Crystal record: Na2Cr3BiO8 (R-3m)

The starting structure is that of Li2V3SbO8 (P2/c), with V replaced by Cr, Li replaced by Na, and Sb replaced by Bi.

VASP relaxed the atoms and the lattice in PBE+U, with PBE PAW potentials (O, Na_pv, Cr_pv, Bi), a 520 eV cutoff, Gaussian smearing of 0.05 eV, U = 3.7 eV on Cr d and 4×4×3 k-points along the computed cell's own vectors. r2SCAN was run once at that geometry, with no U, from the same starting spins. Its potential for Cr has the 3p shell in the core. The spins are collinear and spin–orbit coupling is left out, so no moment has an orbital part. An atom's moment is the part within a sphere round it, so the atoms' moments needn't add up to the cell's. In a test, such moments on V to Ni lay typically 0.2 to 0.4 μB from measured ordered moments. In a test, a search of spin orders like the one below ended with antiparallel spins for three in four known antiferromagnets, and with parallel ones for seven in eight ferromagnets.

Computing times, on virtual CPUs of a shared Intel Xeon server
Method | k-points | Work | Runs | Total CPU time
PBE+U (VASP) | 4×4×3 | 1 cell of 28 atoms, relaxed | 6 | 5.6 h
r2SCAN (VASP) | 4×4×3 | 1 cell of 28 atoms, fixed geometry | 1 | 3.3 h
A total includes any relaxation, mostly from another method's geometry, and further runs for band edges, spin states, other properties or references, whose cells and meshes can differ.

The PBE+U formation energy is against the pure elements, each relaxed by the same method but with no U on Cr. It includes the fitted corrections of Wang et al. (2021) that the Materials Project uses: −0.687 eV for each O and −1.999 eV for each Cr. In a test on known compounds, such values lay typically 0.05 eV per atom from measured enthalpies, and over 0.18 in one case of ten. It doesn't show whether the crystal is stable against other compounds.

The crystal is trigonal (R-3m). Its 28-atom cell in JSON:
{"lattice_angstrom": [[6.4061, 0.0, 0.0611], [0.0, 6.2091, 0.0], [-6.1027, 0.0, 8.8554]], "species": ["O", "O", "O", "O", "O", "O", "O", "O", "O", "O", "O", "O", "O", "O", "O", "O", "Na", "Na", "Na", "Na", "Cr", "Cr", "Cr", "Cr", "Cr", "Cr", "Bi", "Bi"], "fractional": [[0.6829, 0.75, 0.9776], [0.6829, 0.25, 0.4776], [0.3171, 0.75, 0.5224], [0.3171, 0.25, 0.0224], [0.2801, 0.5286, 0.7696], [0.2801, 0.0286, 0.2696], [0.2801, 0.9714, 0.7696], [0.2801, 0.4714, 0.2696], [0.2801, 0.75, 0.991], [0.2801, 0.25, 0.491], [0.7199, 0.75, 0.509], [0.7199, 0.25, 0.009], [0.7199, 0.5286, 0.7304], [0.7199, 0.0286, 0.2304], [0.7199, 0.9714, 0.7304], [0.7199, 0.4714, 0.2304], [0.1031, 0.75, 0.1177], [0.1031, 0.25, 0.6177], [0.8969, 0.75, 0.3823], [0.8969, 0.25, 0.8823], [0.5, 0.25, 0.25], [0.5, 0.0, 0.5], [0.5, 0.0, 0.0], [0.5, 0.75, 0.75], [0.5, 0.5, 0.0], [0.5, 0.5, 0.5], [0.0, 0.75, 0.75], [0.0, 0.25, 0.25]]}

Spin moments in μB, in the same order of atoms:
PBE+U: 0.02 −0.02 0.02 −0.02 −0.03 −0.09 0.09 0.03 −0.03 0.03 −0.03 0.03 0.09 0.03 −0.03 −0.09 0.00 0.00 0.00 0.00 2.94 2.92 −2.92 −2.94 2.92 −2.92 −0.02 0.02
r2SCAN: 0.00 0.00 0.00 0.00 −0.04 −0.09 0.09 0.04 −0.04 0.04 −0.04 0.04 0.09 0.04 −0.04 −0.09 0.00 0.00 0.00 0.00 2.84 2.81 −2.81 −2.84 2.81 −2.81 −0.02 0.02

Net spin moment of the 28-atom cell: PBE+U gives 0.00 μB, r2SCAN gives 0.00 μB
Formation energy: PBE+U gives −2.046 eV/atom
Volume: PBE+U gives 12.66 Å³ per atom

In PBE+U the state given has antiparallel spins that cancel, and a gap at the computed k-points. Its spins started with sizes of 4 μB on Cr. The crystal was first relaxed from a start with parallel spins, and two other patterns of signs were then tried at that geometry. The lower lay 5 meV per atom of Cr below the first state, so it was relaxed in its turn and is the one given. The first had parallel spins, with a net moment of 17.96 μB for this cell. So small a difference leaves the true order open. The relaxation kept the symmetry of the atoms and their starting spins. Any distortions of under 0.02 Å were then averaged out. The crystal started in the space group P2/c and ended in R-3m. That change may belong to this one state at 0 K, and need not be seen in a sample.